Relaxed structures: W2GeSi3

Films of W2GeSi3 with (010) faces were cut to different thicknesses. Each has the bulk's composition, and bare surfaces. Indices refer to the conventional cell of the ordered crystal (Amm2). On the tetragonal axes of the simpler crystal in which Si and Ge aren't told apart, (010) is of the type {110}. The in-plane lattice was held at the bulk's, and all atoms relaxed.

The (010) surface of W2GeSi3 (Amm2), 4.6 Å film, relaxed in PBE (GPAW):
12
Lattice="7.9767 0 0 0 4.6084 0 0 0 15.3051" pbc="T T F"
Ge 6.585 0 6.05
Si 1.429 0 6.286
W 0.038 2.304 6.508
Si 5.233 2.304 6.543
Si 2.694 2.304 6.6
W 3.963 0 6.925
W 7.951 0 8.381
Si 6.683 2.304 8.705
Si 1.244 2.304 8.762
W 4.026 2.304 8.797
Si 5.417 0 9.019
Ge 2.597 0 9.255

The (010) surface of W2GeSi3 (Amm2), 6.9 Å film, relaxed in PBE (GPAW):
18
Lattice="7.9767 0 0 0 4.6084 0 0 0 17.6101" pbc="T T F"
Ge 6.724 0 6.22
Si 1.31 0 6.471
Si 2.701 2.304 6.493
Si 5.237 2.304 6.484
W 3.981 0 6.656
W 0.033 2.304 6.673
Ge 2.628 0 8.805
Si 5.323 0 8.805
W 7.933 0 8.805
Si 1.301 2.304 8.805
W 3.993 2.304 8.805
Si 6.651 2.304 8.805
W 0.033 2.304 10.937
W 3.981 0 10.955
Si 1.31 0 11.139
Si 2.701 2.304 11.118
Si 5.237 2.304 11.126
Ge 6.724 0 11.39

The (010) surface of W2GeSi3 (Amm2), 9.2 Å film, relaxed in PBE (GPAW):
24
Lattice="7.9767 0 0 0 4.6084 0 0 0 19.9152" pbc="T T F"
Ge 6.736 0 6.204
Si 1.33 0 6.459
Si 2.703 2.304 6.517
Si 5.198 2.304 6.473
W 3.968 0 6.64
W 0.053 2.304 6.633
Ge 2.641 0 8.823
Si 5.316 0 8.753
W 7.956 0 8.789
Si 1.309 2.304 8.805
Si 6.646 2.304 8.753
W 4.004 2.304 8.87
W 0.016 2.304 11.045
W 3.967 0 11.126
Ge 6.629 0 11.092
Si 5.298 2.304 11.11
Si 1.328 0 11.162
Si 2.658 2.304 11.162
W 7.956 0 13.275
W 4.042 2.304 13.282
Si 1.21 2.304 13.442
Si 6.692 2.304 13.398
Si 5.319 0 13.456
Ge 2.747 0 13.711
